Crystal record: Mg8Ag6AlIn (I4/mmm)

This crystal was built from Mg4Ag3Ga (P4/mmm) by replacing 50% of the Ga by Al in an ordered pattern, then replacing Ga by In.

Method
r2SCAN: meta-GGA DFT (our DFT code), gave the structure
HSE06: hybrid DFT (our DFT code), relaxed for itself
PET-OMAD-S: machine-learned potential, relaxed for itself
HISS: hybrid DFT (our DFT code), relaxed for itself

Computing times, on virtual CPUs of a shared AMD EPYC server
Method | k-points | One run
r2SCAN (our DFT code) | 7×7×7 | 73 s on 2 CPUs
r2SCAN+SOC (our DFT code) | 7×7×7 | 72 s on 4 CPUs
TM (VASP) | 7×7×7 | not given
HISS (our DFT code) | 7×7×7 | 82 s on 16 CPUs
HSE06 (our DFT code) | 7×7×7 | 80 s on 16 CPUs
PET-OMAD-S | n/a | under 1 s on 1 CPU
One run is the wall time to compute the 16-atom cell from scratch, at fixed geometry with those k-points, plus any analysis of its bands, orbitals and charges, which differs between methods.

HSE06 tends to make a metal's bands too wide and its moments too large, so a GGA is often nearer to measurement. HISS tends to make a metal's bands too wide and its moments too large, so a GGA is often nearer to measurement. HISS is a doubly range-separated hybrid on PBE, with exact exchange only at middle range. The density of states is a broadened average over interpolated bands, and can be 20% or more from the value at the Fermi level itself. The k-mesh alone can make changes of about 3% in the density of states, so its trend here is hardly resolved.

Properties
Formation energy (eV/atom): r2SCAN gives −0.161, HSE06 gives −0.176, PET-OMAD-S gives −0.189
Volume per atom (Å³): r2SCAN gives 18.76, HSE06 gives 19.15, PET-OMAD-S gives 18.41, HISS gives 19.16
Bulk modulus (GPa): PET-OMAD-S gives 60
Density of states within 0.4 eV of E_F (states/eV per atom): r2SCAN gives 0.28, HSE06 gives 0.26, HISS gives 0.25

It has no band gap in r2SCAN. It has none in HISS or HSE06 either.

Stability
At 0 K, PET-OMAD-S finds no imaginary vibration in a supercell of 64 atoms.

Structure
data_Mg8Ag6AlIn
_symmetry_space_group_name_H-M 'I4/mmm'
_symmetry_Int_Tables_number 139
_cell_length_a 4.657
_cell_length_b 4.657
_cell_length_c 27.684
_cell_angle_alpha 90
_cell_angle_beta 90
_cell_angle_gamma 90
loop_
_atom_site_label
_atom_site_fract_x
_atom_site_fract_y
_atom_site_fract_z
Mg1 0 0.5 0.1903
Mg2 0 0.5 0.071
Al1 0 0 0.5
In1 0 0 0
Ag1 0 0 0.25
Ag2 0 0 0.3696
Ag3 0 0 0.1312